Relaxed structures: SnCl4

In SnCl4, every Cl atom was replaced by Br or I. Each began in the structure of SnCl4, and the atoms and the lattice relaxed within its symmetry.

SnCl4 (P-43m), relaxed in HSE06+D3 (VASP) (doubtful: two programs disagree under rev-vdW-DF2):
{"group": "P-43m", "cell": {"a": 5.576}, "sites": [["Cl", "4e", 0.2372, 0.2372, 0.2372], ["Sn", "1a", 0, 0, 0]]}

SnCl4 (P-43m), relaxed in rev-vdW-DF2 (VASP) (doubtful: two programs disagree under rev-vdW-DF2):
{"group": "P-43m", "cell": {"a": 5.309}, "sites": [["Cl", "4e", 0.2522, 0.2522, 0.2522], ["Sn", "1a", 0, 0, 0]]}

SnBr4 (P-43m), relaxed in HSE06+D3 (VASP):
{"group": "P-43m", "cell": {"a": 5.944}, "sites": [["Br", "4e", 0.2378, 0.2378, 0.2378], ["Sn", "1a", 0, 0, 0]]}

SnBr4 (P-43m), relaxed in rev-vdW-DF2 (VASP):
{"group": "P-43m", "cell": {"a": 5.644}, "sites": [["Br", "4e", 0.2539, 0.2539, 0.2539], ["Sn", "1a", 0, 0, 0]]}

SnI4 (P-43m), relaxed in HSE06+D3 (VASP):
{"group": "P-43m", "cell": {"a": 6.452}, "sites": [["I", "4e", 0.2391, 0.2391, 0.2391], ["Sn", "1a", 0, 0, 0]]}

SnI4 (P-43m), relaxed in rev-vdW-DF2 (VASP):
{"group": "P-43m", "cell": {"a": 6.078}, "sites": [["I", "4e", 0.2578, 0.2578, 0.2578], ["Sn", "1a", 0, 0, 0]]}

SnBr4 (P-43m), held on the lattice of SnCl4, relaxed in HSE06+D3 (VASP):
{"group": "P-43m", "cell": {"a": 5.574}, "sites": [["Br", "4e", 0.253, 0.253, 0.253], ["Sn", "1a", 0, 0, 0]]}

SnBr4 (P-43m), held on the lattice of SnCl4, relaxed in rev-vdW-DF2 (VASP):
{"group": "P-43m", "cell": {"a": 5.309}, "sites": [["Br", "4e", 0.2683, 0.2683, 0.2683], ["Sn", "1a", 0, 0, 0]]}

SnBr4 (P-43m), held on the lattice of SnCl4, relaxed in r2SCAN+D3(BJ) (VASP):
{"group": "P-43m", "cell": {"a": 5.309}, "sites": [["Br", "4e", 0.2655, 0.2655, 0.2655], ["Sn", "1a", 0, 0, 0]]}
